Crystal record: Ca4Hf3O10 (I4/mmm)

Ca4Hf3O10 was derived from Ba4Zr3O10 (I4/mmm) by replacing Ba by Ca, then replacing Zr by Hf.

The geometry is from HSE06 (VASP, 520 eV cutoff) under symmetry constraints. Values from r2SCAN (VASP) and the machine-learned potential SevenNet-0 follow a separate relaxation.

Computing times, on virtual CPUs of a shared Intel Xeon server
Method | k-points | One run
HSE06 (VASP) | 3×3×3 | 17 min on 16 CPUs
r2SCAN (VASP) | 5×5×5 | 4.1 min on 6 CPUs
mBJ (VASP) | 5×5×5 | 8.3 min on 2 CPUs
DD-RSH-CAM (VASP) | 3×3×3 | 12 min on 16 CPUs
SevenNet-0 | n/a | under 1 s on 1 CPU
One run is the wall time to compute the 17-atom cell from scratch, at fixed geometry with those k-points, plus any analysis of its bands, orbitals and charges, which differs between methods. One run of DD-RSH-CAM (VASP) leaves out the run for its permittivity. Semilocal runs correct the energies, forces and stresses of HSE06 (VASP) for a coarse k-mesh, and a single run's time leaves them out.

A machine-learned potential finds that this structure, once disturbed, distorts and gains at least 68 meV per atom. The HSE06 k-mesh is coarse, which can put its gap about 0.1 eV off.

The crystal is tetragonal (I4/mmm). Its primitive cell in POSCAR format:
Ca4Hf3O10
1.0
0 -4.0623 0
-4.0623 0 0
2.0312 -2.0312 -14.095
O Hf Ca
10 3 4
Direct
0.5 0 0
0 0.5 0
0.0721 0.9279 0.8558
0.9279 0.0721 0.1442
0.2172 0.7828 0.5656
0.7828 0.2172 0.4344
0.6437 0.8563 0.7127
0.3563 0.1437 0.2873
0.1437 0.3563 0.7127
0.8563 0.6437 0.2873
0 0 0
0.1454 0.8546 0.7093
0.8546 0.1454 0.2907
0.2948 0.7052 0.4103
0.7052 0.2948 0.5897
0.4296 0.5704 0.1409
0.5704 0.4296 0.8591

Band gap (eV): HSE06 gives 5.14, r2SCAN gives 4.13
Formation energy (eV/atom): HSE06 gives −3.358, r2SCAN gives −3.543, SevenNet-0 gives −3.245
Volume per atom (Å³): HSE06 gives 13.68, r2SCAN gives 13.70, SevenNet-0 gives 14.06
Harmonic-mean electron mass (m_e): r2SCAN gives 0.536

In HSE06 the gap is indirect; the conduction edge is mainly Hf d and Ca d. The hybrid DD-RSH-CAM in the program VASP disagrees on the band gap, giving 6.62 eV.

At 0 K, SevenNet-0 finds it unstable, with imaginary vibration at the zone centre (down to 140i cm⁻¹).